Hexagonal LaPtGa from first principles

LaPtGa was modelled from SrPtGa (P63/mmc) by replacing Sr by La.

Our DFT code relaxed the cell in r2SCAN, with our DFT code's soft PAW datasets, plane waves to 500 eV, Gaussian smearing of 0.1 eV. A copy was also relaxed with PBEsol (our DFT code).

Computing times, on virtual CPUs of a shared AMD EPYC server
Method | k-points | One run
r2SCAN (our DFT code) | 10×10×4 | 36 s on 1 CPU
PBEsol (our DFT code) | 10×10×4 | 23 s on 1 CPU
HSE06 (our DFT code) | 8×8×3 | 40 s on 4 CPUs
One run is the wall time to compute the 6-atom cell from scratch, at fixed geometry with those k-points, plus any analysis of its bands, orbitals and charges, which differs between methods.

A machine-learned potential finds that this structure, once disturbed, distorts and gains at least 26 meV per atom. The plasma energy is the unscreened one, from the bands' slopes on the Fermi surface, which was sampled on a fine grid of its own, and not on the k-mesh. It is not the plasmon's energy, which is shifted by transitions between bands. Among metals that have been measured, Drude fits to optical data mostly come within 10% of such values for simple and noble metals. They are up to about 40% lower for transition metals and their compounds, and lower still for strongly correlated ones. The mean over directions is a root mean square. Spin-orbit coupling can matter with Pt: in tests on metals with 5d elements, it lowered the plasma energy by 5% typically and 17% at most. The product ρλ of resistivity and mean free path follows from the Fermi surface alone, which was sampled on a fine grid of its own, and not on the k-mesh. It assumes one mean free path λ for all electrons, and gives neither ρ nor λ by itself. The smaller it is, the less resistivity a thin film's or wire's surfaces add. As a guide to real films it is rough: among metals that have been measured, fits to resistivity against thickness match it for some, and are larger for most, at times tenfold. The mean over directions is a harmonic one. Spin-orbit coupling can matter with Pt: in tests on W and Pt, it raised ρλ by 10 to 25%.

{"space_group": "P63/mmc (No. 194)", "abc_angstrom": [4.448, 4.448, 7.982], "angles": [90, 90, 120], "sites": [["Ga", "2d", 0.6667, 0.3333, 0.25], ["La", "2a", 0, 0, 0], ["Pt", "2c", 0.3333, 0.6667, 0.25]]}

At 0 K, PBEsol finds no imaginary vibration at the zone centre, though the machine-learned potential SevenNet-l3i5 finds a vibration that is very soft or unstable.

Property | r2SCAN | PBEsol
Formation energy (eV/atom) | −1.097 | −0.980
Volume per atom (Å³) | 22.80 | 21.79
Drude plasma energy (mean over directions), in eV | 4.35 | 4.07
Resistivity times mean free path, ρλ (mean over directions), in 10⁻¹⁶ Ω m² | 13.1 | 14.1

It has no band gap in r2SCAN. It has none in HSE06 either. VdW-DF2 in the program VASP disagrees on the volume per atom, giving 25.08 Å³. MS2 in the program GPAW has no result, as it didn't converge within the allowed steps.